Crystal record: Ta3NbSe10 (Pmm2)

This crystal was built from Ta3NbO10 (Pmm2; itself made from Ta2O5 by substitution) by replacing O by Se.

Structure relaxed by r2SCAN in the program VASP. Relaxed separately: PBE (VASP) and the machine-learned potential SevenNet-0.

Computing times, on virtual CPUs of a shared server
Method | k-points | One run
r2SCAN (VASP) | 6×3×4 | not given
r2SCAN (GPAW) | 6×3×4 | 7.9 min on 8 CPUs
PBE (VASP) | 6×3×4 | not given
SevenNet-0 | n/a | under 1 s on 1 CPU
One run is the wall time to compute the 14-atom cell from scratch, at fixed geometry with those k-points, plus any analysis of its bands, orbitals and charges, which differs between methods.

A machine-learned potential finds that this structure, once disturbed, distorts and gains at least 69 meV per atom. The density of states is a broadened average over interpolated bands, and can be 20% or more from the value at the Fermi level itself.

Orthorhombic, Pmm2 (No. 25), with a = 4.901 Å, b = 9.380 Å, c = 7.982 Å
Se 2h (1/2, 0.298, 0.049), 1d (1/2, 1/2, 0.541), 1c (1/2, 0, 0.437), 2g (0, 0.280, 0.337), 1b (0, 1/2, 0.851), 2g (0, 0.162, 0.712), 1a (0, 0, 0.110)
Nb 1b (0, 1/2, 0.526)
Ta 2g (0, 0.253, 0.987), 1a (0, 0, 0.439)

At 0 K, SevenNet-0 finds it unstable, with imaginary vibration at the zone centre (down to 29i cm⁻¹).

Formation energy (eV/atom): r2SCAN gives −0.486, PBE gives −0.376, SevenNet-0 gives −0.449
Volume per atom (Å³): r2SCAN gives 26.21, PBE gives 26.60, SevenNet-0 gives 26.74
Density of states within 0.4 eV of E_F (states/eV per atom): r2SCAN gives 0.39, PBE gives 0.46

It has no band gap in r2SCAN, and the states at the Fermi level are mainly Se p and Ta d.